Relaxed structures: YSc4AlN6

The amount of Sn in YSc4AlN6 was varied, by putting it in place of one Sc atom (site 3 of 4) in cells of 36 and 12 atoms. In each cell the atoms and the lattice relaxed.

YSc4AlN6 (P3m1), relaxed in optB86b-vdW (VASP):
{"group": "P3m1", "cell": {"a": 3.183, "c": 15.54}, "sites": [["Al", "1a", 0, 0, 0.0036], ["N", "1a", 0, 0, 0.2425], ["N", "1a", 0, 0, 0.7649], ["N", "1b", "1/3", "2/3", 0.4093], ["N", "1b", "1/3", "2/3", 0.9315], ["N", "1c", "2/3", "1/3", 0.0759], ["N", "1c", "2/3", "1/3", 0.576], ["Sc", "1a", 0, 0, 0.4926], ["Sc", "1b", "1/3", "2/3", 0.159], ["Sc", "1c", "2/3", "1/3", 0.3259], ["Sc", "1c", "2/3", "1/3", 0.8484], ["Y", "1b", "1/3", "2/3", 0.6704]]}

YSc4AlN6 (P3m1), relaxed in r2SCAN+SOC (our DFT code):
{"group": "P3m1", "cell": {"a": 3.184, "c": 15.559}, "sites": [["Al", "1a", 0, 0, 0.0036], ["N", "1a", 0, 0, 0.2424], ["N", "1a", 0, 0, 0.765], ["N", "1b", "1/3", "2/3", 0.4093], ["N", "1b", "1/3", "2/3", 0.9316], ["N", "1c", "2/3", "1/3", 0.0758], ["N", "1c", "2/3", "1/3", 0.576], ["Sc", "1a", 0, 0, 0.4925], ["Sc", "1b", "1/3", "2/3", 0.1588], ["Sc", "1c", "2/3", "1/3", 0.3258], ["Sc", "1c", "2/3", "1/3", 0.8487], ["Y", "1b", "1/3", "2/3", 0.6705]]}

YSc4AlN6 (P3m1), relaxed in HSE06 (VASP):
{"group": "P3m1", "cell": {"a": 3.181, "c": 15.535}, "sites": [["Al", "1a", 0, 0, 0.0034], ["N", "1a", 0, 0, 0.2423], ["N", "1a", 0, 0, 0.7646], ["N", "1b", "1/3", "2/3", 0.4095], ["N", "1b", "1/3", "2/3", 0.9314], ["N", "1c", "2/3", "1/3", 0.0756], ["N", "1c", "2/3", "1/3", 0.5767], ["Sc", "1a", 0, 0, 0.493], ["Sc", "1b", "1/3", "2/3", 0.1586], ["Sc", "1c", "2/3", "1/3", 0.3259], ["Sc", "1c", "2/3", "1/3", 0.8484], ["Y", "1b", "1/3", "2/3", 0.6706]]}

YSc4AlN6 (P3m1), relaxed in LDA (CP2K):
{"group": "P3m1", "cell": {"a": 3.14, "c": 15.332}, "sites": [["Al", "1a", 0, 0, 0.0037], ["N", "1a", 0, 0, 0.2424], ["N", "1a", 0, 0, 0.7652], ["N", "1b", "1/3", "2/3", 0.4092], ["N", "1b", "1/3", "2/3", 0.9314], ["N", "1c", "2/3", "1/3", 0.0761], ["N", "1c", "2/3", "1/3", 0.5758], ["Sc", "1a", 0, 0, 0.4925], ["Sc", "1b", "1/3", "2/3", 0.1589], ["Sc", "1c", "2/3", "1/3", 0.3258], ["Sc", "1c", "2/3", "1/3", 0.8487], ["Y", "1b", "1/3", "2/3", 0.6704]]}

Sn substituting for Sc (site 3 of 4) in YSc4AlN6 (P3m1), 8.33% Sn, relaxed in r2SCAN (our DFT code):
{"group": "P31m", "cell": {"a": 5.512, "c": 15.587}, "sites": [["Al", "1a", 0, 0, 0.0031], ["Al", "2b", "1/3", "2/3", 0.0031], ["N", "1a", 0, 0, 0.2431], ["N", "1a", 0, 0, 0.7649], ["N", "2b", "1/3", "2/3", 0.243], ["N", "2b", "1/3", "2/3", 0.7655], ["N", "3c", 0, 0.332, 0.4094], ["N", "3c", 0, 0.3333, 0.9325], ["N", "3c", 0, 0.6659, 0.5744], ["N", "3c", 0, 0.6666, 0.0763], ["Sc", "2b", "1/3", "2/3", 0.4929], ["Sc", "3c", 0, 0.3331, 0.1578], ["Sc", "3c", 0, 0.6658, 0.3241], ["Sc", "3c", 0, 0.6668, 0.8485], ["Sn", "1a", 0, 0, 0.4935], ["Y", "3c", 0, 0.3349, 0.6724]]}

Sn substituting for Sc (site 3 of 4) in YSc4AlN6 (P3m1), 8.33% Sn, relaxed in PBEsol (our DFT code):
{"group": "P31m", "cell": {"a": 5.484, "c": 15.488}, "sites": [["Al", "1a", 0, 0, 0.0032], ["Al", "2b", "1/3", "2/3", 0.0032], ["N", "1a", 0, 0, 0.2431], ["N", "1a", 0, 0, 0.765], ["N", "2b", "1/3", "2/3", 0.2429], ["N", "2b", "1/3", "2/3", 0.7655], ["N", "3c", 0, 0.3334, 0.9321], ["N", "3c", 0, 0.3338, 0.409], ["N", "3c", 0, 0.6639, 0.5748], ["N", "3c", 0, 0.6666, 0.0766], ["Sc", "2b", "1/3", "2/3", 0.4929], ["Sc", "3c", 0, 0.3331, 0.158], ["Sc", "3c", 0, 0.6656, 0.3241], ["Sc", "3c", 0, 0.6668, 0.8485], ["Sn", "1a", 0, 0, 0.4935], ["Y", "3c", 0, 0.3349, 0.6724]]}

Sn substituting for Sc (site 3 of 4) in YSc4AlN6 (P3m1), 8.33% Sn, relaxed in r2SCAN+SOC (our DFT code):
{"group": "P31m", "cell": {"a": 5.512, "c": 15.586}, "sites": [["Al", "1a", 0, 0, 0.0031], ["Al", "2b", "1/3", "2/3", 0.0031], ["N", "1a", 0, 0, 0.2431], ["N", "1a", 0, 0, 0.7649], ["N", "2b", "1/3", "2/3", 0.243], ["N", "2b", "1/3", "2/3", 0.7654], ["N", "3c", 0, 0.3319, 0.4094], ["N", "3c", 0, 0.3333, 0.9325], ["N", "3c", 0, 0.666, 0.5744], ["N", "3c", 0, 0.6666, 0.0763], ["Sc", "2b", "1/3", "2/3", 0.4929], ["Sc", "3c", 0, 0.3331, 0.1578], ["Sc", "3c", 0, 0.6657, 0.3241], ["Sc", "3c", 0, 0.6668, 0.8485], ["Sn", "1a", 0, 0, 0.4935], ["Y", "3c", 0, 0.3349, 0.6724]]}

Sn substituting for Sc (site 3 of 4) in YSc4AlN6 (P3m1), 8.33% Sn, relaxed in HSE06 (VASP):
{"group": "P31m", "cell": {"a": 5.503, "c": 15.558}, "sites": [["Al", "1a", 0, 0, 0.0031], ["Al", "2b", "1/3", "2/3", 0.0031], ["N", "1a", 0, 0, 0.243], ["N", "1a", 0, 0, 0.7644], ["N", "2b", "1/3", "2/3", 0.243], ["N", "2b", "1/3", "2/3", 0.7646], ["N", "3c", 0, 0.3315, 0.4101], ["N", "3c", 0, 0.3334, 0.9319], ["N", "3c", 0, 0.6662, 0.5751], ["N", "3c", 0, 0.6666, 0.0758], ["Sc", "2b", "1/3", "2/3", 0.493], ["Sc", "3c", 0, 0.3331, 0.1578], ["Sc", "3c", 0, 0.6662, 0.3241], ["Sc", "3c", 0, 0.667, 0.8485], ["Sn", "1a", 0, 0, 0.4941], ["Y", "3c", 0, 0.3344, 0.6725]]}

Sn substituting for Sc (site 3 of 4) in YSc4AlN6 (P3m1), 8.33% Sn, relaxed in LDA (CP2K):
{"group": "P31m", "cell": {"a": 5.436, "c": 15.362}, "sites": [["Al", "1a", 0, 0, 0.0032], ["Al", "2b", "1/3", "2/3", 0.0032], ["N", "1a", 0, 0, 0.2431], ["N", "1a", 0, 0, 0.765], ["N", "2b", "1/3", "2/3", 0.2428], ["N", "2b", "1/3", "2/3", 0.7656], ["N", "3c", 0, 0.3333, 0.9321], ["N", "3c", 0, 0.3336, 0.409], ["N", "3c", 0, 0.6644, 0.5747], ["N", "3c", 0, 0.6666, 0.0766], ["Sc", "2b", "1/3", "2/3", 0.4928], ["Sc", "3c", 0, 0.333, 0.1579], ["Sc", "3c", 0, 0.6654, 0.3242], ["Sc", "3c", 0, 0.6669, 0.8486], ["Sn", "1a", 0, 0, 0.4936], ["Y", "3c", 0, 0.3351, 0.6723]]}

Sn substituting for Sc (site 3 of 4) in YSc4AlN6 (P3m1), 25% Sn, relaxed in r2SCAN (our DFT code):
12
Lattice="3.1801 0 0 -1.59 2.754 0 0 0 15.7444" pbc="T T T"
Al 0 0 0.031
N 1.59 0.918 1.212
Sc 0 1.836 2.441
N 0 0 3.839
Sc 1.59 0.918 4.999
N 0 1.836 6.496
Sn 0 0 7.755
N 1.59 0.918 8.952
Y 0 1.836 10.689
N 0 0 12.086
Sc 1.59 0.918 13.372
N 0 1.836 14.722

Sn substituting for Sc (site 3 of 4) in YSc4AlN6 (P3m1), 25% Sn, relaxed in PBEsol (our DFT code):
12
Lattice="3.1677 0 0 -1.5839 2.7433 0 0 0 15.6443" pbc="T T T"
Al 0 0 0.034
N 1.584 0.914 1.204
Sc 0 1.829 2.428
N 0 0 3.809
Sc 1.584 0.914 4.963
N 0 1.829 6.439
Sn 0 0 7.708
N 1.584 0.914 8.916
Y 0 1.829 10.623
N 0 0 12.01
Sc 1.584 0.914 13.29
N 0 1.829 14.619

Sn substituting for Sc (site 3 of 4) in YSc4AlN6 (P3m1), 25% Sn, relaxed in optB86b-vdW (VASP):
12
Lattice="3.1842 0 0 -1.5921 2.7576 0 0 0 15.7385" pbc="T T T"
Al 0 0 0.033
N 1.592 0.919 1.205
Sc 0 1.838 2.442
N 0 0 3.829
Sc 1.592 0.919 4.992
N 0 1.838 6.478
Sn 0 0 7.755
N 1.592 0.919 8.978
Y 0 1.838 10.688
N 0 0 12.082
Sc 1.592 0.919 13.37
N 0 1.838 14.71

Sn substituting for Sc (site 3 of 4) in YSc4AlN6 (P3m1), 25% Sn, relaxed in r2SCAN+SOC (our DFT code):
12
Lattice="3.1801 0 0 -1.59 2.754 0 0 0 15.7441" pbc="T T T"
Al 0 0 0.031
N 1.59 0.918 1.212
Sc 0 1.836 2.441
N 0 0 3.84
Sc 1.59 0.918 4.999
N 0 1.836 6.496
Sn 0 0 7.755
N 1.59 0.918 8.951
Y 0 1.836 10.688
N 0 0 12.085
Sc 1.59 0.918 13.372
N 0 1.836 14.722

Sn substituting for Sc (site 3 of 4) in YSc4AlN6 (P3m1), 25% Sn, relaxed in HSE06 (VASP):
12
Lattice="3.173 0 0 -1.5865 2.7479 0 0 0 15.7121" pbc="T T T"
Al 0 0 0.035
N 1.587 0.916 1.199
Sc 0 1.832 2.444
N 0 0 3.829
Sc 1.587 0.916 4.997
N 0 1.832 6.497
Sn 0 0 7.746
N 1.587 0.916 8.938
Y 0 1.832 10.661
N 0 0 12.05
Sc 1.587 0.916 13.344
N 0 1.832 14.676

Sn substituting for Sc (site 3 of 4) in YSc4AlN6 (P3m1), 25% Sn, relaxed in LDA (CP2K):
12
Lattice="3.1401 0 0 -1.5701 2.7194 0 0 0 15.5021" pbc="T T T"
Al 0 0 0.035
N 1.57 0.906 1.193
Sc 0 1.813 2.409
N 0 0 3.776
Sc 1.57 0.906 4.925
N 0 1.813 6.387
Sn 0 0 7.639
N 1.57 0.906 8.828
Y 0 1.813 10.52
N 0 0 11.897
Sc 1.57 0.906 13.17
N 0 1.813 14.483
